Relaxed structures: Hf2Sn2PtSe10

In Hf2Sn2PtSe10, every Se atom was replaced by S or Te. Each began in the structure of Hf2Sn2PtSe10, and the atoms and the lattice relaxed within its symmetry.

Hf2Sn2PtS10 (P3m1), held on the lattice of Hf2Sn2PtSe10, relaxed in rev-vdW-DF2 (Quantum ESPRESSO):
{"group": "P3m1", "cell": {"a": 3.787, "c": 29.99}, "sites": [["Hf", "1a", 0, 0, 0.1867], ["Hf", "1a", 0, 0, 0.7884], ["Pt", "1a", 0, 0, 0.6069], ["S", "1b", "1/3", "2/3", 0.0361], ["S", "1b", "1/3", "2/3", 0.2325], ["S", "1b", "1/3", "2/3", 0.479], ["S", "1b", "1/3", "2/3", 0.6444], ["S", "1b", "1/3", "2/3", 0.8343], ["S", "1c", "2/3", "1/3", 0.1408], ["S", "1c", "2/3", "1/3", 0.3818], ["S", "1c", "2/3", "1/3", 0.5697], ["S", "1c", "2/3", "1/3", 0.7425], ["S", "1c", "2/3", "1/3", 0.939], ["Sn", "1a", 0, 0, 0.4303], ["Sn", "1a", 0, 0, 0.9876]]}
